Relaxed structures: TiCo2

In TiCo2, one Co atom in 16 was replaced by As, In or Sn. All runs used one cell of 24 atoms, in which the atoms and the lattice relaxed.

As substituting for Co in TiCo2 (Fd-3m), 1 in 16, relaxed in r2SCAN:
{"group": "R-3m", "cell": {"a": 9.394, "c": 11.318}, "sites": [["As", "3b", 0, 0, 0.5], ["Co", "9d", 0, 0.5, 0.5], ["Co", "18f", 0, 0.2495, 0], ["Co", "18h", 0.085, 0.1699, 0.6681], ["Ti", "6c", 0, 0, 0.1251], ["Ti", "18h", 0.006, 0.503, 0.8744]]}

As substituting for Co in TiCo2 (Fd-3m), 1 in 16, relaxed in PBEsol:
{"group": "R-3m", "cell": {"a": 9.356, "c": 11.272}, "sites": [["As", "3b", 0, 0, 0.5], ["Co", "9d", 0, 0.5, 0.5], ["Co", "18f", 0, 0.2495, 0], ["Co", "18h", 0.0849, 0.1699, 0.6679], ["Ti", "6c", 0, 0, 0.1251], ["Ti", "18h", 0.006, 0.503, 0.8746]]}

In substituting for Co in TiCo2 (Fd-3m), 1 in 16, spin-polarized, relaxed in r2SCAN:
{"group": "R-3m", "cell": {"a": 9.554, "c": 11.781}, "sites": [["Co", "9d", 0, 0.5, 0.5], ["Co", "18f", 0, 0.2505, 0], ["Co", "18h", 0.0853, 0.1706, 0.6755], ["In", "3b", 0, 0, 0.5], ["Ti", "6c", 0, 0, 0.1191], ["Ti", "18h", 0.0131, 0.5066, 0.8754]]}

In substituting for Co in TiCo2 (Fd-3m), 1 in 16, spin-polarized, relaxed in PBEsol:
{"group": "R-3m", "cell": {"a": 9.393, "c": 11.505}, "sites": [["Co", "9d", 0, 0.5, 0.5], ["Co", "18f", 0, 0.2503, 0], ["Co", "18h", 0.0848, 0.1696, 0.6768], ["In", "3b", 0, 0, 0.5], ["Ti", "6c", 0, 0, 0.1199], ["Ti", "18h", 0.0138, 0.5069, 0.8749]]}

Sn substituting for Co in TiCo2 (Fd-3m), 1 in 16, relaxed in r2SCAN:
{"group": "R-3m", "cell": {"a": 9.444, "c": 11.521}, "sites": [["Co", "9d", 0, 0.5, 0.5], ["Co", "18f", 0, 0.2499, 0], ["Co", "18h", 0.0854, 0.1708, 0.6758], ["Sn", "3b", 0, 0, 0.5], ["Ti", "6c", 0, 0, 0.1208], ["Ti", "18h", 0.0136, 0.5068, 0.8748]]}

Sn substituting for Co in TiCo2 (Fd-3m), 1 in 16, relaxed in PBEsol:
{"group": "R-3m", "cell": {"a": 9.403, "c": 11.479}, "sites": [["Co", "9d", 0, 0.5, 0.5], ["Co", "18f", 0, 0.2499, 0], ["Co", "18h", 0.0853, 0.1706, 0.6758], ["Sn", "3b", 0, 0, 0.5], ["Ti", "6c", 0, 0, 0.1208], ["Ti", "18h", 0.0136, 0.5068, 0.8748]]}
